Monoclinic In2Sn5 from first principles

The starting structure is that of Sn (Immm), with 2/7 of the Sn replaced by In in one ordered arrangement.

Method
Structure relaxed by PBE in the program VASP.

Computing times, on virtual CPUs of a shared server
Method | k-points | One run
PBE (VASP) | 11×11×2 | 3.6 min on 2 CPUs
SCAN (VASP) | 11×11×2 | 18 min on 8 CPUs
One run is the wall time to compute the 7-atom cell from scratch, at fixed geometry with those k-points, plus any analysis of its bands, orbitals and charges, which differs between methods.

The density of states is a broadened average over interpolated bands, and can be 20% or more from the value at the Fermi level itself. The k-mesh alone can make changes of about 3% in the density of states, so its trend here is hardly resolved.

Structure
The crystal is monoclinic, C2/m (No. 12), with a = 4.832 Å, b = 4.351 Å, c = 18.755 Å, β = 93.7°. Its sites are In 4i (0.599, 0, 0.1396); Sn 4i (0.227, 0, 0.2819), 2a (0, 0, 0), 4i (0.353, 0, 0.5744).

Properties
Formation energy (eV/atom): PBE gives 0.039
Volume per atom (Å³): PBE gives 28.11
Density of states at E_F (states/eV per atom): PBE gives 0.52

It has no band gap in PBE. The machine-learned potential PET-MAD-S 1.6 has no result, as it relaxes the parent to another structure.

Stability
In PBE it is unstable against its elements.